Crystal record: TlGaPAs (R3m)

TlGaPAs was built from InAlPAs (R3m; itself made from AlP by substitution) by replacing Al by Ga, then replacing In by Tl.

How was it computed?
The geometry is from PBE (Quantum ESPRESSO, 50 Ry cutoff) under symmetry constraints. Values from the machine-learned potential PET-MAD-S 1.6 follow a separate relaxation.

Computing times, on virtual CPUs of a shared server
Method | k-points | One run
PBE (Quantum ESPRESSO) | 11×11×11 | 87 s on 8 CPUs
rSCAN (VASP) | 11×11×11 | not given
PET-MAD-S 1.6 | n/a | under 1 s on 1 CPU
One run is the wall time to compute the 4-atom cell from scratch, at fixed geometry with those k-points, plus any analysis of its bands, orbitals and charges, which differs between methods.

The density of states is a broadened average over interpolated bands, and can be 20% or more from the value at the Fermi level itself. The orbitals' densities at the program's own Fermi level add up to more than the PBE density of states. Two such values in three are over 10% too low, and some by half. The formation energy's elemental references include orthorhombic P.

Where are the atoms?
The crystal is trigonal (R3m). Its primitive cell in POSCAR format:
TlGaPAs
1.0
-4.1776 0 0
2.0888 -3.6179 0
2.0888 1.206 6.9138
Ga P As Tl
1 1 1 1
Direct
0.0049 0.5025 0.5074
0.7377 0.8689 0.6066
0.7657 0.3829 0.1486
0.9916 0.9958 0.9874

What is known of its stability?
At 0 K, PET-MAD-S 1.6 finds no imaginary vibration in a supercell of 16 atoms.

What does the calculation predict?
Property | PBE | PET-MAD-S 1.6
Formation energy (eV/atom) | −0.031 | −0.107
Volume per atom (Å³) | 26.12 | 25.25
Bulk modulus (GPa) | n/a | 58
Density of states at E_F (states/eV per atom) | 0.06 | n/a

It has no band gap in PBE.